Computed properties of RuCo2NiGe2 (P3m1)

This crystal was derived from RuCo2NiSi2 (P3m1; itself made from Ni2Si by substitution) by replacing Si by Ge.

How was it computed?
VASP relaxed the cell in PBEsol, with PBE PAW potentials (Co, Ni, Ge_d, Ru_pv), a 500 eV cutoff, Gaussian smearing of 0.1 eV. A copy was also relaxed with the hybrid HSE06 (our DFT code).

Computing times, on virtual CPUs of a shared AMD EPYC server
Method | k-points | One run
PBEsol (VASP) | 11×11×7 | not given
r2SCAN (our DFT code) | 11×11×7 | 90 s on 1 CPU
HSE03 (our DFT code) | 9×9×6 | 93 s on 8 CPUs
HSE06 (our DFT code) | 9×9×6 | 88 s on 8 CPUs
PBEsol+DMFT (w2dynamics) | 14×14×10 | not given
One run is the wall time to compute the 6-atom cell from scratch, at fixed geometry with those k-points, plus any analysis of its bands, orbitals and charges, which differs between methods. DMFT's k-points and times are for primitive cells, which can have fewer atoms, and one run covers its bands and all the iterations of its loop.

The anisotropy is the energy with the spins across an axis, as a mean over such directions, less that with them along it. Here that axis is the crystal's main axis of symmetry. It is the spin-orbit part alone, with no dipolar or shape energy, for a perfectly ordered crystal at 0 K, from the magnetic force theorem on a finer k-mesh than the one listed (in the first method, 18×18×13). In tests on 17 metals, PBEsol gave the measured sign for 16, but came within a factor of two for only 10. HSE06 tends to make a metal's bands too wide and its moments too large, so a GGA is often nearer to measurement. The spins were started parallel, and another order may lie lower.

Where are the atoms?
data_RuCo2NiGe2
_symmetry_space_group_name_H-M 'P3m1'
_symmetry_Int_Tables_number 156
_cell_length_a 4.049
_cell_length_b 4.049
_cell_length_c 5.011
_cell_angle_alpha 90
_cell_angle_beta 90
_cell_angle_gamma 120
loop_
_atom_site_label
_atom_site_fract_x
_atom_site_fract_y
_atom_site_fract_z
Ge1 0 0 0.2962
Ge2 0.6667 0.3333 0.6916
Co1 0.6667 0.3333 0.2002
Co2 0.3333 0.6667 0.4976
Ni1 0.3333 0.6667 0.0114
Ru1 0 0 0.8031

What does the calculation predict?
Method | Formation energy (eV/atom) | Spin moment per atom (μB) | Volume per atom (Å³) | Magnetocrystalline anisotropy (positive for an easy axis), in meV/atom
PBEsol | −0.151 | 0.15 | 11.85 | −0.005
HSE06 | n/a | 0.72 | n/a | n/a

It has no band gap in PBEsol, and the states at the Fermi level are mainly Co d and Ni d. It has none in HSE03 or HSE06 either. Dynamical mean-field theory (PBEsol+DMFT in w2dynamics; U = 7.3 eV and J = 0.88 eV on Co d; U = 8.5 eV and J = 0.93 eV on Ni d; U = 4.7 eV and J = 0.62 eV on Ru d) describes the paramagnet at 600 K. Such results depend on U and J. The paramagnet is a Fermi liquid. It has a mass enhancement of 1.6 and no large unscreened d moment.

What is known of its stability?
At 0 K, PBEsol in our DFT code finds no imaginary vibration at the zone centre, though LDA in our DFT code finds almost no stiffness against one strain.